Relaxed structures: Ti3AlC

In Ti3AlC, every Ti atom was replaced by Zr, Nb or La. Each began in the structure of Ti3AlC, and the atoms and the lattice relaxed within its symmetry.

Ti3AlC (Pm-3m), relaxed in N12 (VASP):
{"group": "Pm-3m", "cell": {"a": 4.131}, "sites": [["Al", "1a", 0, 0, 0], ["C", "1b", 0.5, 0.5, 0.5], ["Ti", "3c", 0, 0.5, 0.5]]}

Nb3AlC (Pm-3m), unstable to distortion according to a learned potential, relaxed in LDA (VASP):
{"group": "Pm-3m", "cell": {"a": 4.257}, "sites": [["Al", "1a", 0, 0, 0], ["C", "1b", 0.5, 0.5, 0.5], ["Nb", "3c", 0, 0.5, 0.5]]}

Nb3AlC (Pm-3m), unstable to distortion according to a learned potential, relaxed in N12 (VASP):
{"group": "Pm-3m", "cell": {"a": 4.255}, "sites": [["Al", "1a", 0, 0, 0], ["C", "1b", 0.5, 0.5, 0.5], ["Nb", "3c", 0, 0.5, 0.5]]}

Nb3AlC (Pm-3m), unstable to distortion according to a learned potential, relaxed in LAK (VASP):
{"group": "Pm-3m", "cell": {"a": 4.349}, "sites": [["Al", "1a", 0, 0, 0], ["C", "1b", 0.5, 0.5, 0.5], ["Nb", "3c", 0, 0.5, 0.5]]}

Nb3AlC (Pm-3m), unstable to distortion according to a learned potential, relaxed in HSE06 (our DFT code):
{"group": "Pm-3m", "cell": {"a": 4.268}, "sites": [["Al", "1a", 0, 0, 0], ["C", "1b", 0.5, 0.5, 0.5], ["Nb", "3c", 0, 0.5, 0.5]]}

Zr3AlC (Pm-3m), held on the lattice of Ti3AlC, relaxed in N12 (VASP):
{"group": "Pm-3m", "cell": {"a": 4.131}, "sites": [["Al", "1a", 0, 0, 0], ["C", "1b", 0.5, 0.5, 0.5], ["Zr", "3c", 0, 0.5, 0.5]]}

Zr3AlC (Pm-3m), held on the lattice of Ti3AlC, relaxed in HSE06 (our DFT code):
{"group": "Pm-3m", "cell": {"a": 4.146}, "sites": [["Al", "1a", 0, 0, 0], ["C", "1b", 0.5, 0.5, 0.5], ["Zr", "3c", 0, 0.5, 0.5]]}
